Relaxed structures: Pb2SeS

The amount of Br in strained Pb2SeS was varied, by putting it in place of one S atom in cells of 32 and 16 atoms. In each cell the atoms and the lattice normal to the strained plane relaxed.

Br substituting for S in Pb2SeS (P4/mmm), under +0.75% of biaxial strain in the (001) plane, 12.5% Br, relaxed in PBEsol (VASP):
{"group": "I4/mmm", "cell": {"a": 12.107, "c": 12.064}, "sites": [["Br", "2b", 0, 0, 0.5], ["Pb", "4d", 0, 0.5, 0.25], ["Pb", "4e", 0, 0, 0.2355], ["Pb", "8f", 0.25, 0.25, 0.25], ["Pb", "8i", 0, 0.2503, 0], ["Pb", "8j", 0, 0.2641, 0.5], ["S", "2a", 0, 0, 0], ["S", "4c", 0, 0.5, 0], ["S", "8h", 0.2498, 0.2498, 0], ["Se", "16n", 0, 0.2499, 0.2502]]}

Br substituting for S in Pb2SeS (P4/mmm), under +0.75% of biaxial strain in the (001) plane, 25% Br, relaxed in PBEsol (VASP):
16
Lattice="-4.2806 4.2806 -6.0658 -4.2806 -4.2806 6.0658 4.2806 4.2806 6.0658" pbc="T T T"
Br -4.278 4.278 -3.033
Pb -4.281 0.001 0
Se -2.147 2.147 -0.001
Pb -0.001 4.281 0
S -4.316 0.038 3.033
Pb -6.293 2.182 3.033
Pb -2.221 2.221 3.033
S -4.275 4.275 3.033
S -0.038 4.316 3.033
Pb -2.182 6.293 3.033
Se -2.146 -2.135 6.066
Se -2.147 2.147 6.066
Se 2.135 2.146 6.066
Pb -0.002 0.002 6.194
Pb -2.052 2.052 9.099
Pb -0.002 0.002 12.004
